Relaxed structures: Zn2AsI

In Zn2AsI, every As atom was replaced by P or Sb. Each began in the structure of Zn2AsI, and the atoms and the lattice relaxed within its symmetry.

Zn2AsI (P3m1), relaxed in PBE+D3(BJ) (VASP):
{"group": "P3m1", "cell": {"a": 4.174, "c": 7.177}, "sites": [["As", "1b", "1/3", "2/3", 0.3988], ["I", "1c", "2/3", "1/3", 0.868], ["Zn", "1b", "1/3", "2/3", 0.0702], ["Zn", "1c", "2/3", "1/3", 0.413]]}

Zn2SbI (P3m1), held on the lattice of Zn2AsI, relaxed in PBE+D3(BJ) (VASP):
{"group": "P3m1", "cell": {"a": 4.174, "c": 7.177}, "sites": [["I", "1c", "2/3", "1/3", 0.8559], ["Sb", "1b", "1/3", "2/3", 0.3929], ["Zn", "1b", "1/3", "2/3", 0.0457], ["Zn", "1c", "2/3", "1/3", 0.4556]]}
